Relaxed structures: TiSi3O8

Biaxial strain was applied to TiSi3O8 in the (10-10) plane. Positive strain is tensile. Indices refer to the conventional cell of the ordered crystal (P3m1). The atoms and the rest of the lattice relaxed, so that the only stress is the imposed one.

TiSi3O8 (P3m1), +1.5% biaxial strain in the (10-10) plane, relaxed in r2SCAN (VASP):
{"group": "Cm", "cell": {"a": 9.14, "b": 5.445, "c": 9.09, "beta": 90.15}, "sites": [["O", "2a", 0.0063, 0.5, 0.5132], ["O", "2a", 0.1695, 0.5, 0.7579], ["O", "2a", 0.3298, 0, 0.2282], ["O", "2a", 0.5, 0, 0.9922], ["O", "4b", 0.2475, 0.2609, 0.5141], ["O", "4b", 0.2501, 0.25, 0.9918], ["Si", "2a", 0.1685, 0.5, 0.9362], ["Si", "2a", 0.1687, 0.5, 0.5809], ["Si", "2a", 0.3315, 0, 0.0493], ["Ti", "2a", 0.3306, 0, 0.4304]]}

TiSi3O8 (P3m1), +1.5% biaxial strain in the (10-10) plane, relaxed in PBEsol (Quantum ESPRESSO):
{"group": "Cm", "cell": {"a": 9.165, "b": 5.461, "c": 9.109, "beta": 90.17}, "sites": [["O", "2a", 0.1699, 0.5, 0.7707], ["O", "2a", 0.3301, 0, 0.2424], ["O", "2a", 0.4944, 0, 0.4873], ["O", "2a", 0.4999, 0, 0.0076], ["O", "4b", 0.2498, 0.25, 0.0077], ["O", "4b", 0.2527, 0.2397, 0.4869], ["Si", "2a", 0.1684, 0.5, 0.9499], ["Si", "2a", 0.3313, 0, 0.4198], ["Si", "2a", 0.3314, 0, 0.0637], ["Ti", "2a", 0.1695, 0.5, 0.5695]]}

TiSi3O8 (P3m1), +3% biaxial strain in the (10-10) plane, relaxed in r2SCAN (VASP):
{"group": "Cm", "cell": {"a": 8.997, "b": 5.525, "c": 9.225, "beta": 90.31}, "sites": [["O", "2a", 0.0005, 0.5, 0.0081], ["O", "2a", 0.1738, 0.5, 0.7722], ["O", "2a", 0.3281, 0, 0.2422], ["O", "2a", 0.4934, 0, 0.4878], ["O", "4b", 0.2503, 0.25, 0.0085], ["O", "4b", 0.251, 0.2385, 0.4848], ["Si", "2a", 0.1708, 0.5, 0.9497], ["Si", "2a", 0.3288, 0, 0.4179], ["Si", "2a", 0.3302, 0, 0.065], ["Ti", "2a", 0.1717, 0.5, 0.5702]]}

TiSi3O8 (P3m1), +3% biaxial strain in the (10-10) plane, relaxed in PBEsol (Quantum ESPRESSO):
{"group": "Cm", "cell": {"a": 9.018, "b": 5.541, "c": 9.244, "beta": 90.34}, "sites": [["O", "2a", 0.0002, 0.5, 0.0078], ["O", "2a", 0.1734, 0.5, 0.7711], ["O", "2a", 0.3276, 0, 0.2425], ["O", "2a", 0.4944, 0, 0.4881], ["O", "4b", 0.25, 0.25, 0.0081], ["O", "4b", 0.2515, 0.2392, 0.486], ["Si", "2a", 0.1705, 0.5, 0.9489], ["Si", "2a", 0.3289, 0, 0.4186], ["Si", "2a", 0.3298, 0, 0.0648], ["Ti", "2a", 0.1721, 0.5, 0.5702]]}

TiSi3O8 (P3m1), +4.5% biaxial strain in the (10-10) plane, relaxed in r2SCAN (VASP):
{"group": "Cm", "cell": {"a": 8.863, "b": 5.605, "c": 9.359, "beta": 90.45}, "sites": [["O", "2a", 0.0057, 0.5, 0.5126], ["O", "2a", 0.1748, 0.5, 0.7576], ["O", "2a", 0.3236, 0, 0.2274], ["O", "2a", 0.4995, 0, 0.9914], ["O", "4b", 0.2492, 0.2621, 0.5155], ["O", "4b", 0.2498, 0.2501, 0.9912], ["Si", "2a", 0.1717, 0.5, 0.934], ["Si", "2a", 0.1732, 0.5, 0.5831], ["Si", "2a", 0.3276, 0, 0.0511], ["Ti", "2a", 0.3256, 0, 0.4294]]}

TiSi3O8 (P3m1), +4.5% biaxial strain in the (10-10) plane, relaxed in PBEsol (Quantum ESPRESSO):
{"group": "Cm", "cell": {"a": 8.881, "b": 5.622, "c": 9.379, "beta": 90.48}, "sites": [["O", "2a", 0.0003, 0.5, 0.0082], ["O", "2a", 0.1763, 0.5, 0.7715], ["O", "2a", 0.3248, 0, 0.2426], ["O", "2a", 0.4949, 0, 0.4882], ["O", "4b", 0.25, 0.2499, 0.0083], ["O", "4b", 0.251, 0.2387, 0.4855], ["Si", "2a", 0.1723, 0.5, 0.948], ["Si", "2a", 0.3268, 0, 0.4176], ["Si", "2a", 0.328, 0, 0.0658], ["Ti", "2a", 0.1747, 0.5, 0.5706]]}

TiSi3O8 (P3m1), +4.5% biaxial strain in the (10-10) plane, other dimensions held, relaxed in r2SCAN (VASP):
{"group": "Cm", "cell": {"a": 9.291, "b": 5.605, "c": 9.359, "beta": 90.0}, "sites": [["O", "2a", 0, 0.5, 0.9915], ["O", "2a", 0.1708, 0.5, 0.2282], ["O", "2a", 0.3294, 0, 0.7573], ["O", "2a", 0.4936, 0, 0.5137], ["O", "4b", 0.25, 0.2499, 0.9915], ["O", "4b", 0.2529, 0.238, 0.5138], ["Si", "2a", 0.1691, 0.5, 0.0502], ["Si", "2a", 0.3307, 0, 0.5811], ["Si", "2a", 0.3309, 0, 0.9352], ["Ti", "2a", 0.1698, 0.5, 0.4321]]}

TiSi3O8 (P3m1), +4.5% biaxial strain in the (10-10) plane, other dimensions held, relaxed in PBEsol (Quantum ESPRESSO):
{"group": "Cm", "cell": {"a": 9.318, "b": 5.622, "c": 9.378, "beta": 90.0}, "sites": [["O", "2a", 0, 0.5, 0.992], ["O", "2a", 0.1707, 0.5, 0.2293], ["O", "2a", 0.3294, 0, 0.757], ["O", "2a", 0.494, 0, 0.5127], ["O", "4b", 0.2499, 0.2499, 0.992], ["O", "4b", 0.2528, 0.2388, 0.513], ["Si", "2a", 0.1691, 0.5, 0.051], ["Si", "2a", 0.3306, 0, 0.5803], ["Si", "2a", 0.3309, 0, 0.9354], ["Ti", "2a", 0.1698, 0.5, 0.4322]]}
